Relaxed structures: Si8C7Ge

The amount of B in Si8C7Ge was varied, by putting it in place of one C atom (site 7 of 7) in cells of 32 and 16 atoms. In each cell the atoms and the lattice relaxed.

Si8C7Ge (Pm), relaxed in LDA (CP2K):
{"group": "Pm", "cell": {"a": 5.492, "b": 3.1, "c": 10.547, "beta": 99.85}, "sites": [["C", "1a", 0.006, 0, 0.9927], ["C", "1a", 0.2503, 0, 0.75], ["C", "1a", 0.4954, 0, 0.5083], ["C", "1b", 0.0102, 0.5, 0.5143], ["C", "1b", 0.2493, 0.5, 0.2488], ["C", "1b", 0.4907, 0.5, 0.9848], ["C", "1b", 0.7508, 0.5, 0.7508], ["Ge", "1a", 0.7602, 0, 0.2569], ["Si", "1a", 0.0958, 0, 0.1752], ["Si", "1a", 0.3089, 0, 0.9271], ["Si", "1a", 0.5596, 0, 0.6915], ["Si", "1a", 0.8202, 0, 0.4696], ["Si", "1b", 0.0671, 0.5, 0.6936], ["Si", "1b", 0.3126, 0.5, 0.4405], ["Si", "1b", 0.5099, 0.5, 0.1614], ["Si", "1b", 0.813, 0.5, 0.9344]]}

B substituting for C (site 7 of 7) in Si8C7Ge (Pm), 7.14% B, relaxed in r2SCAN (VASP):
32
Lattice="0 -6.262 0 -0.9444 -3.131 -5.5081 10.6914 3.131 -0.0202" pbc="T T T"
Si 4.269 -6.254 -4.525
Si 9.227 -4.696 -4.507
Si 4.269 -3.139 -4.525
Si 9.202 -1.565 -4.504
Ge 2.048 -6.271 -4.202
B 7.301 -4.696 -4.156
Ge 2.048 -3.122 -4.202
C 7.315 -1.565 -4.139
Si 6.869 -3.127 -3.088
Si 6.869 -0.004 -3.088
Si 1.235 -4.696 -2.814
Si 1.242 -1.565 -2.794
C 10.096 -4.696 -2.709
C 4.946 -3.116 -2.727
C 10.072 -1.565 -2.721
C 4.946 -0.015 -2.727
Si 4.438 -4.696 -1.746
Si 9.604 -3.134 -1.708
Si 4.406 -1.565 -1.736
Si 9.604 0.003 -1.708
C 2.4 -4.696 -1.385
C 7.777 -3.127 -1.397
C 2.414 -1.565 -1.38
C 7.777 -0.004 -1.397
Si 1.774 -3.126 -0.522
Si 1.774 -0.005 -0.522
Si 7.35 -1.565 -0.397
Si 7.369 1.565 -0.388
C 10.629 -3.141 -0.065
C 5.463 -1.565 -0.085
C 10.629 0.01 -0.065
C 5.5 1.565 -0.061

B substituting for C (site 7 of 7) in Si8C7Ge (Pm), 7.14% B, relaxed in PBE (VASP):
32
Lattice="0 -6.2933 0 -0.9491 -3.1466 -5.5372 10.7526 3.1466 -0.0217" pbc="T T T"
Si 4.304 -6.285 -4.55
Si 9.279 -4.72 -4.533
Si 4.304 -3.155 -4.55
Si 9.255 -1.573 -4.529
Ge 2.064 -6.303 -4.226
B 7.342 -4.72 -4.18
Ge 2.064 -3.137 -4.226
C 7.356 -1.573 -4.161
Si 6.908 -3.143 -3.105
Si 6.908 -0.004 -3.105
Si 1.238 -4.72 -2.824
Si 1.244 -1.573 -2.802
C 10.147 -4.72 -2.726
C 4.977 -3.132 -2.74
C 10.125 -1.573 -2.737
C 4.977 -0.015 -2.74
Si 4.463 -4.72 -1.754
Si 9.658 -3.15 -1.719
Si 4.429 -1.573 -1.744
Si 9.658 0.003 -1.719
C 2.419 -4.72 -1.392
C 7.82 -3.142 -1.406
C 2.433 -1.573 -1.386
C 7.82 -0.005 -1.406
Si 1.781 -3.141 -0.53
Si 1.781 -0.005 -0.53
Si 7.392 -1.573 -0.401
Si 7.413 1.573 -0.39
C 10.687 -3.156 -0.068
C 5.496 -1.573 -0.088
C 10.687 0.01 -0.068
C 5.533 1.573 -0.063

B substituting for C (site 7 of 7) in Si8C7Ge (Pm), 7.14% B, relaxed in LDA (CP2K):
32
Lattice="0 -6.2007 0 -0.9338 -3.1003 -5.4582 10.5923 3.1003 -0.0237" pbc="T T T"
Si 4.236 -6.192 -4.485
Si 9.143 -4.65 -4.469
Si 4.236 -3.109 -4.485
Si 9.12 -1.55 -4.466
Ge 2.033 -6.21 -4.167
Ge 2.033 -3.091 -4.167
B 7.233 -4.65 -4.123
C 7.247 -1.55 -4.104
Si 6.803 -3.097 -3.061
Si 6.803 -0.003 -3.061
Si 1.225 -4.65 -2.789
Si 1.231 -1.55 -2.768
C 10.001 -4.65 -2.69
C 4.9 -3.086 -2.703
C 9.98 -1.55 -2.701
C 4.9 -0.014 -2.703
Si 4.392 -4.65 -1.728
Si 9.515 -3.104 -1.696
Si 4.361 -1.55 -1.72
Si 9.515 0.003 -1.696
C 2.385 -4.65 -1.374
C 7.704 -3.096 -1.387
C 2.397 -1.55 -1.369
C 7.704 -0.004 -1.387
Si 1.758 -3.095 -0.519
Si 1.758 -0.005 -0.519
Si 7.281 -1.55 -0.397
Si 7.302 1.55 -0.385
C 10.531 -3.11 -0.069
C 5.41 -1.55 -0.088
C 10.531 0.01 -0.069
C 5.447 1.55 -0.063

B substituting for C (site 7 of 7) in Si8C7Ge (Pm), 14.3% B, relaxed in r2SCAN (VASP):
16
Lattice="0 -3.108 0 0.9352 0 5.5768 -10.7563 0 0.0495" pbc="T T T"
Si -0.494 -1.554 1.019
Si -5.511 0 1.032
B -2.445 -1.554 1.368
Ge -7.746 0 1.359
Si -2.951 0 2.566
Si -8.563 -1.554 2.796
C 0.35 -1.554 2.848
C -4.866 0 2.865
Si -5.395 -1.554 3.862
Si -0.152 0 3.865
C -7.389 -1.554 4.215
C -1.994 0 4.188
Si -8.025 0 5.087
Si -2.434 -1.554 5.192
C -4.322 -1.554 5.529
C 0.903 0 5.51

B substituting for C (site 7 of 7) in Si8C7Ge (Pm), 14.3% B, relaxed in PBE (VASP):
16
Lattice="0 -3.121 0 0.9389 0 5.6075 -10.816 0 0.0525" pbc="T T T"
Si -0.5 -1.561 1.026
Si -5.528 0 1.038
B -2.462 -1.561 1.379
Ge -7.783 0 1.364
Si -2.967 0 2.58
Si -8.617 -1.561 2.821
C 0.345 -1.561 2.863
C -4.892 0 2.884
Si -5.426 -1.561 3.886
Si -0.155 0 3.888
C -7.427 -1.561 4.24
C -2.007 0 4.211
Si -8.076 0 5.113
Si -2.447 -1.561 5.222
C 0.903 0 5.54
C -4.345 -1.561 5.558

B substituting for C (site 7 of 7) in Si8C7Ge (Pm), 14.3% B, relaxed in LDA (CP2K):
16
Lattice="0 -3.075 0 0.9232 0 5.5282 -10.6562 0 0.0553" pbc="T T T"
Si -0.489 -1.537 1.012
Si -5.454 0 1.027
Ge -7.671 0 1.349
B -2.424 -1.537 1.359
Si -2.928 0 2.548
Si -8.485 -1.537 2.778
C 0.343 -1.537 2.821
C -4.824 0 2.844
Si -5.352 -1.537 3.835
Si -0.153 0 3.833
C -7.317 -1.537 4.182
C -1.979 0 4.153
Si -7.953 0 5.048
Si -2.415 -1.537 5.149
C -4.287 -1.537 5.481
C 0.891 0 5.461
